Relaxed structures: MnFeSi4

In MnFeSi4, every Fe atom was replaced by Ni or Ru. Each began in the structure of MnFeSi4, and the atoms and the lattice relaxed within its symmetry.

MnFeSi4 (P4/mmm), spin-polarized, relaxed in PBEsol (VASP):
{"group": "P4/mmm", "cell": {"a": 2.701, "c": 10.225}, "sites": [["Fe", "1b", 0, 0, 0.5], ["Mn", "1a", 0, 0, 0], ["Si", "2h", 0.5, 0.5, 0.1347], ["Si", "2h", 0.5, 0.5, 0.3639]]}

MnNiSi4 (P4/mmm), relaxed in PBEsol (VASP):
{"group": "P4/mmm", "cell": {"a": 2.737, "c": 10.186}, "sites": [["Mn", "1a", 0, 0, 0], ["Ni", "1b", 0, 0, 0.5], ["Si", "2h", 0.5, 0.5, 0.131], ["Si", "2h", 0.5, 0.5, 0.3617]]}

MnRuSi4 (P4/mmm), held on the lattice of MnFeSi4, relaxed in PBEsol (VASP):
{"group": "P4/mmm", "cell": {"a": 2.701, "c": 10.225}, "sites": [["Mn", "1a", 0, 0, 0], ["Ru", "1b", 0, 0, 0.5], ["Si", "2h", 0.5, 0.5, 0.1296], ["Si", "2h", 0.5, 0.5, 0.3526]]}
